Crystal record: Sc3Ga4Ge2 (P-62m)

The starting structure is a calculated one from the Alexandria database (agm002381512).

How was it computed?
Our DFT code relaxed the cell in r2SCAN, with our DFT code's soft PAW datasets, plane waves to 500 eV, Gaussian smearing of 0.1 eV. That geometry also served for the hybrid HSE12 (our DFT code). A copy was also relaxed with PBEsol (our DFT code) and the machine-learned potential PET-MAD-S 1.6.

Computing times, on virtual CPUs of a shared AMD EPYC server
Method | k-points | One run
r2SCAN (our DFT code) | 5×5×8 | 61 s on 1 CPU
r2SCAN (VASP) | 5×5×8 | not given
PBEsol (our DFT code) | 5×5×8 | 30 s on 1 CPU
r2SCAN+SOC (our DFT code) | 5×5×8 | 2.2 min on 1 CPU
HSE06 (our DFT code) | 5×5×8 | 1.9 min on 6 CPUs
HSE12 (our DFT code) | 5×5×8 | 79 s on 6 CPUs
PET-MAD-S 1.6 | n/a | under 1 s on 1 CPU
One run is the wall time to compute the 9-atom cell from scratch, at fixed geometry with those k-points, plus any analysis of its bands, orbitals and charges, which differs between methods.

HSE12 tends to make a metal's bands too wide and its moments too large, so a GGA is often nearer to measurement. HSE12 is a refit of the screened hybrid HSE06, with more exact exchange. The density of states is a broadened average over interpolated bands, and can be 20% or more from the value at the Fermi level itself.

What does the calculation predict?
Property | r2SCAN | PBEsol | PET-MAD-S 1.6 | HSE12
Formation energy (eV/atom) | −0.565 | −0.583 | −0.556 | n/a
Volume per atom (Å³) | 17.84 | 17.45 | 17.93 | n/a
Bulk modulus (GPa) | n/a | 88 | 80 | n/a
Density of states at E_F (states/eV per atom) | 0.39 | 0.42 | n/a | 0.30
Shear modulus (GPa) | n/a | 43 | 33 | n/a
Debye temperature from elasticity (K) | n/a | 345 | 304 | n/a
Highest phonon at Γ (cm⁻¹) | n/a | 255 | 249 | n/a

It has no band gap in r2SCAN, and the states at the Fermi level are mainly Sc d. It has none in HSE06 or HSE12 either.

What is known of its stability?
At 0 K, PBEsol finds no imaginary vibration at the zone centre.

Where are the atoms?
The crystal is hexagonal (P-62m). Its primitive cell in POSCAR format:
Sc3Ga4Ge2
1.0
3.448 -5.972 0
3.448 5.972 0
0 0 3.898
Sc Ga Ge
3 4 2
Direct
0.3879 0 0
0.6121 0.6121 0
0 0.3879 0
0 0 0
0.7357 0 0.5
0.2643 0.2643 0.5
0 0.7357 0.5
0.3333 0.6667 0.5
0.6667 0.3333 0.5